Relaxed structures: ZnSiSb2

In ZnSiSb2, one Zn atom in 7 was replaced by Ga or Ag. All runs used one cell of 28 atoms, in which the atoms and the lattice relaxed.

Ga substituting for Zn in ZnSiSb2 (R3m), 1 in 7, relaxed in PBE+D3(BJ):
{"group": "R3", "cell": {"a": 11.379, "c": 20.681}, "sites": [["Ga", "3a", 0, 0, 0.008], ["Sb", "3a", 0, 0, 0.3701], ["Sb", "3a", 0, 0, 0.8761], ["Sb", "9b", 0.0464, 0.8097, 0.5441], ["Sb", "9b", 0.0483, 0.8063, 0.0376], ["Sb", "9b", 0.142, 0.4285, 0.8781], ["Sb", "9b", 0.1455, 0.4284, 0.3711], ["Si", "3a", 0, 0, 0.4931], ["Si", "9b", 0.0468, 0.81, 0.1614], ["Si", "9b", 0.1415, 0.4259, 0.4941], ["Zn", "9b", 0.0508, 0.8134, 0.6735], ["Zn", "9b", 0.1411, 0.4295, 0.0077]]}

Ag substituting for Zn in ZnSiSb2 (R3m), 1 in 7, relaxed in PBE+D3(BJ):
{"group": "R3", "cell": {"a": 11.302, "c": 20.958}, "sites": [["Ag", "3a", 0, 0, 0.003], ["Sb", "3a", 0, 0, 0.3728], ["Sb", "3a", 0, 0, 0.8754], ["Sb", "9b", 0.0475, 0.806, 0.0402], ["Sb", "9b", 0.05, 0.8111, 0.5462], ["Sb", "9b", 0.1397, 0.4257, 0.3707], ["Sb", "9b", 0.1434, 0.4277, 0.8776], ["Si", "3a", 0, 0, 0.4948], ["Si", "9b", 0.0489, 0.8083, 0.1609], ["Si", "9b", 0.1427, 0.4285, 0.4922], ["Zn", "9b", 0.0465, 0.8105, 0.6746], ["Zn", "9b", 0.1452, 0.4291, 0.0056]]}
